Relaxed structures: Ba2In2O5

The amount of K in Ba2In2O5 was varied, by putting it in place of one Ba atom in cells of 36 and 18 atoms. In each cell the atoms and the lattice relaxed.

Ba2In2O5 (C2/m), relaxed in r2SCAN+rVV10:
{"group": "C2/m", "cell": {"a": 11.737, "b": 4.358, "c": 6.297, "beta": 109.55}, "sites": [["Ba", "4i", 0.1085, 0.5, 0.3257], ["In", "4i", 0.146, 0, 0.8769], ["O", "2a", 0, 0, 0], ["O", "4i", 0.1523, 0, 0.5578], ["O", "4i", 0.1639, 0.5, 0.9279]]}

K substituting for Ba in Ba2In2O5 (C2/m), 12.5% K, spin-polarized, relaxed in HSE06 (doubtful: the result may have an error that comes from the set-up or the analysis):
36
Lattice="2.0599 4.3069 -6.0128 2.0599 -4.3069 -6.0128 -11.867 0 0.0664" pbc="T T T"
O -7.662 0 -11.938
O -3.912 0 -11.743
In 2.263 0 -11.073
Ba -1.326 0 -10.001
O 1.213 0 -9.244
O -8.358 0 -8.912
O -1.163 -2.174 -8.504
O -1.163 2.174 -8.504
Ba 1.41 -2.2 -7.864
K -4.18 0 -7.932
Ba 1.41 2.2 -7.864
In -7.918 0 -6.837
In -1.819 -2.173 -6.58
O -7.703 -2.128 -6.57
O -7.703 2.128 -6.57
In -1.819 2.173 -6.58
O -1.682 0 -6.226
O -5.986 0 -5.994
O -3.801 -2.207 -5.868
O -3.801 2.207 -5.868
O -9.758 0 -5.793
O 0.048 -2.174 -5.44
In -5.85 -2.103 -5.413
In -5.85 2.103 -5.413
O 0.048 2.174 -5.44
In 0.13 0 -5.122
Ba -9.069 -2.12 -4.041
Ba -3.225 0 -3.983
Ba -9.069 2.12 -4.041
O -6.562 -2.061 -3.511
O -6.562 2.061 -3.511
O -0.658 0 -3.25
O -9.095 0 -2.673
Ba -6.496 0 -1.973
In -9.86 0 -0.792
O -3.728 0 -0.142

K substituting for Ba in Ba2In2O5 (C2/m), 12.5% K, spin-polarized, relaxed in PBEsol (doubtful: the result may have an error that comes from the set-up or the analysis):
36
Lattice="2.0825 4.3201 -5.9383 2.0825 -4.3201 -5.9383 -11.808 0 0.1302" pbc="T T T"
O -7.558 0 -11.712
O -3.826 0 -11.51
In 2.298 0 -10.906
Ba -1.257 0 -9.863
O 1.186 0 -9.111
O -8.257 0 -8.769
O -1.086 -2.187 -8.427
O -1.086 2.187 -8.427
Ba 1.45 -2.189 -7.772
K -4.127 0 -7.79
Ba 1.45 2.189 -7.772
In -7.826 0 -6.689
In -1.775 -2.18 -6.507
In -1.775 2.18 -6.507
O -7.633 -2.134 -6.442
O -7.633 2.134 -6.442
O -1.658 0 -6.172
O -3.748 -2.23 -5.772
O -5.895 0 -5.832
O -3.748 2.23 -5.772
O -9.666 0 -5.645
O 0.09 -2.175 -5.356
O 0.09 2.175 -5.356
In -5.784 -2.116 -5.27
In -5.784 2.116 -5.27
In 0.157 0 -5.043
Ba -9.004 -2.13 -3.939
Ba -3.196 0 -3.937
Ba -9.004 2.13 -3.939
O -6.515 -2.072 -3.368
O -6.515 2.072 -3.368
O -0.66 0 -3.175
O -9.016 0 -2.605
Ba -6.447 0 -1.869
In -9.821 0 -0.736
O -3.722 0 -0.171

K substituting for Ba in Ba2In2O5 (C2/m), 12.5% K, spin-polarized, relaxed in r2SCAN (doubtful: the result may have an error that comes from the set-up or the analysis):
36
Lattice="2.0806 4.3317 -5.9825 2.0806 -4.3317 -5.9825 -11.8534 0 0.1114" pbc="T T T"
O -7.604 0 -11.826
O -3.86 0 -11.623
In 2.294 0 -11.005
Ba -1.324 0 -9.916
O 1.185 0 -9.203
O -8.337 0 -8.833
O -1.124 -2.196 -8.462
O -1.124 2.196 -8.462
Ba 1.448 -2.202 -7.835
K -4.136 0 -7.844
Ba 1.448 2.202 -7.835
In -7.876 0 -6.753
In -1.789 -2.186 -6.535
O -7.663 -2.14 -6.526
O -7.663 2.14 -6.526
In -1.789 2.186 -6.535
O -1.655 0 -6.223
O -5.947 0 -5.895
O -3.775 -2.215 -5.835
O -3.775 2.215 -5.835
O -9.721 0 -5.721
O 0.072 -2.185 -5.378
In -5.818 -2.121 -5.353
In -5.818 2.121 -5.353
O 0.072 2.185 -5.378
In 0.154 0 -5.092
Ba -9.044 -2.143 -3.967
Ba -3.23 0 -3.962
Ba -9.044 2.143 -3.967
O -6.523 -2.079 -3.441
O -6.523 2.079 -3.441
O -0.653 0 -3.223
O -9.061 0 -2.627
Ba -6.443 0 -1.915
In -9.852 0 -0.753
O -3.734 0 -0.162

K substituting for Ba in Ba2In2O5 (C2/m), 12.5% K, spin-polarized, relaxed in r2SCAN+rVV10 (doubtful: the result may have an error that comes from the set-up or the analysis):
36
Lattice="2.0869 4.3404 -5.907 2.0869 -4.3404 -5.907 -11.7732 0 0.1505" pbc="T T T"
O -7.504 0 -11.634
O -3.784 0 -11.437
In 2.313 0 -10.862
Ba -1.311 0 -9.76
O 1.171 0 -9.077
O -8.27 0 -8.693
O -1.08 -2.208 -8.367
O -1.08 2.208 -8.367
Ba 1.475 -2.201 -7.741
K -4.099 0 -7.694
Ba 1.475 2.201 -7.741
In -7.791 0 -6.624
In -1.756 -2.192 -6.448
O -7.576 -2.142 -6.445
O -7.576 2.142 -6.445
In -1.756 2.192 -6.448
O -1.62 0 -6.172
O -3.732 -2.216 -5.752
O -3.732 2.216 -5.752
O -5.888 0 -5.714
O -9.634 0 -5.619
O 0.093 -2.191 -5.281
O 0.093 2.191 -5.281
In -5.759 -2.137 -5.243
In -5.759 2.137 -5.243
In 0.178 0 -5.026
Ba -8.975 -2.162 -3.863
Ba -3.201 0 -3.913
Ba -8.975 2.162 -3.863
O -6.468 -2.122 -3.336
O -6.468 2.122 -3.336
O -0.632 0 -3.164
O -8.976 0 -2.584
Ba -6.371 0 -1.869
In -9.783 0 -0.723
O -3.718 0 -0.179

K substituting for Ba in Ba2In2O5 (C2/m), 25% K, spin-polarized, relaxed in HSE06:
18
Lattice="5.899 -2.1671 -0.0464 3.8274 2.1385 5.9829 -2.0507 -4.3058 6.0367" pbc="T T T"
O 3.219 -2.136 2.567
O 5.462 -2.295 3.196
Ba 3.321 -4.328 4.039
K 3.437 0.014 4.115
In -0.007 -4.311 5.264
In 5.773 -2.177 5.263
O 6.019 -0.041 5.501
O 0.077 -2.143 5.599
O -1.909 -4.284 6.141
O 3.918 -2.177 6.258
O 7.665 -2.163 6.262
O 1.833 -4.328 6.358
In 7.861 -0.036 6.626
In 1.877 -2.153 6.761
Ba 4.502 -0.055 7.867
Ba 4.483 -4.297 7.993
O 1.108 -2.119 8.64
O 4.555 -2.117 9.359

K substituting for Ba in Ba2In2O5 (C2/m), 25% K, spin-polarized, relaxed in PBEsol:
18
Lattice="5.8674 -2.177 -0.1193 3.7361 2.161 5.7707 -2.1184 -4.3337 5.8911" pbc="T T T"
O 3.02 -2.13 2.514
O 5.298 -2.287 2.931
Ba 3.254 -4.335 3.906
K 3.362 0.017 3.959
In 5.702 -2.173 5.011
In -0.08 -4.35 5.094
O 5.937 -0.044 5.222
O 0.028 -2.142 5.365
O -1.959 -4.285 6.006
O 3.833 -2.215 5.993
O 7.589 -2.162 6.052
O 1.759 -4.358 6.216
In 7.757 -0.017 6.445
In 1.808 -2.172 6.569
Ba 4.357 -0.057 7.576
Ba 4.388 -4.324 7.708
O 1.012 -2.132 8.439
O 4.44 -2.141 8.997

K substituting for Ba in Ba2In2O5 (C2/m), 25% K, spin-polarized, relaxed in r2SCAN:
18
Lattice="5.8902 -2.1813 -0.0935 3.7766 2.1625 5.8542 -2.0992 -4.3416 5.9508" pbc="T T T"
O 3.095 -2.117 2.524
O 5.371 -2.295 3.04
Ba 3.299 -4.348 3.944
K 3.399 0.011 4.04
In 5.742 -2.183 5.118
In -0.053 -4.353 5.164
O 5.989 -0.043 5.305
O 0.057 -2.15 5.44
O -1.95 -4.309 6.047
O 3.861 -2.204 6.072
O 7.618 -2.166 6.18
O 1.786 -4.367 6.278
In 7.81 -0.017 6.504
In 1.836 -2.181 6.641
Ba 4.404 -0.049 7.698
Ba 4.417 -4.338 7.844
O 1.056 -2.158 8.519
O 4.487 -2.137 9.141

K substituting for Ba in Ba2In2O5 (C2/m), 25% K, spin-polarized, relaxed in r2SCAN+rVV10:
18
Lattice="5.8613 -2.184 -0.1367 3.7167 2.176 5.6942 -2.1378 -4.3561 5.8301" pbc="T T T"
O 2.98 -2.097 2.488
O 5.26 -2.273 2.862
Ba 3.257 -4.359 3.829
K 3.346 0.02 3.934
In 5.684 -2.175 4.942
In -0.095 -4.378 5.039
O 5.944 -0.044 5.103
O 0.041 -2.145 5.244
O -1.979 -4.316 5.917
O 3.798 -2.215 5.868
O 7.541 -2.159 6.045
O 1.737 -4.385 6.162
In 7.742 -0.002 6.358
In 1.793 -2.193 6.476
Ba 4.298 -0.045 7.5
Ba 4.348 -4.357 7.641
O 1.003 -2.177 8.342
O 4.407 -2.152 8.873
